Computed properties of CoPd3Si8 (R-3m)

CoPd3Si8 was modelled from CoNi3Si8 (R-3m; itself made from NiSi2 by substitution) by replacing Ni by Pd.

Structure relaxed by PBE in the program VASP. Relaxed separately: the machine-learned potential PET-OMat-S.

Computing times, on virtual CPUs of a shared server
Method | k-points | One run
PBE (VASP) | 9×9×9 | 4 min on 2 CPUs
PET-OMat-S | n/a | under 1 s on 1 CPU
One run is the wall time to compute the 12-atom cell from scratch, at fixed geometry with those k-points, plus any analysis of its bands, orbitals and charges, which differs between methods.

The density of states is a broadened average over interpolated bands, and can be 20% or more from the value at the Fermi level itself. The properties listed below are for a state with no moment on Co.

The crystal is trigonal (R-3m). Its primitive cell in extended XYZ format, in Å:
12
Lattice="-1.9919 3.45 0 1.9919 3.45 0 -1.9919 -1.15 -13.3957" pbc="T T T"
Si -1.992 3.45 -7.638
Si -1.992 3.45 -2.273
Si 0 4.6 -4.161
Si -1.992 3.45 -12.709
Si 0 2.3 -0.687
Si -1.992 1.15 -9.235
Si 0 2.3 -11.123
Si 0 2.3 -5.758
Co 0 0 0
Pd -1.992 3.45 -10.137
Pd -1.992 1.15 -6.698
Pd 0 2.3 -3.259

Method | Formation energy (eV/atom) | Volume per atom (Å³) | Bulk modulus (GPa) | Density of states within 0.4 eV of E_F (states/eV per atom)
PBE | −0.259 | 15.34 | n/a | 0.27
PET-OMat-S | −0.277 | 15.32 | 132 | n/a

It has no band gap in PBE.

At 0 K, PET-OMat-S finds no imaginary vibration in a supercell of 48 atoms.